Relaxed structures from a DFT study of In2O3 (Ia-3) with F on 4.17% of the O sites (1.9×10²¹ cm⁻³); periodic array of neutral dopants, at the undoped r2SCAN lattice

They can include metastable forms, forms that only their symmetry keeps from distorting, and reference structures, such as a clean host or a free molecule. Many lattices were held, and may come from another functional.

A doped cell (1 F, 16 In and 23 O atoms), relaxed in r2SCAN on the undoped crystal's lattice:
40
Lattice="-5.0784 5.0784 5.0784 5.0784 -5.0784 5.0784 5.0784 5.0784 -5.0784" pbc="T T T"
In 2.864 5.081 -2.553
O 4.066 3.613 -1.373
O 6.047 1.429 -1.335
O 1.424 1.342 -1.08
O 3.669 6.392 -0.962
In 5.06 4.99 -0.086
In 5.094 -0.001 0.014
In 7.606 2.204 0.012
In 2.521 2.864 -0.007
In -0.008 5.079 0.021
O 3.637 1.33 0.96
O 1.399 6.415 0.979
O -0.962 1.425 1.337
O 0.971 3.644 1.341
O 1.349 -0.964 1.427
O 6.416 1.001 1.426
O 3.746 4.119 1.404
In 5.076 2.557 2.19
In -0.003 7.612 2.19
In 2.879 0.001 2.533
In 2.203 5.085 2.535
In 0.016 2.521 2.886
In 5.027 -2.485 2.967
O 6.405 -0.957 3.664
O 1.362 0.97 3.716
O 4.146 1.409 3.711
O -1.302 4.077 3.685
O 3.743 6.061 3.651
O 6.069 3.637 3.751
O 3.616 -1.311 4.145
O 1.441 3.741 4.107
In 2.636 2.245 4.984
In -2.525 2.852 5.102
In -5.062 5.085 5.07
O 3.67 3.753 6.035
O 1.421 -1.275 6.062
F 0.901 1.499 6.368
O -0.942 3.627 6.44
O 3.652 0.998 6.48
In 2.26 -0.069 7.659
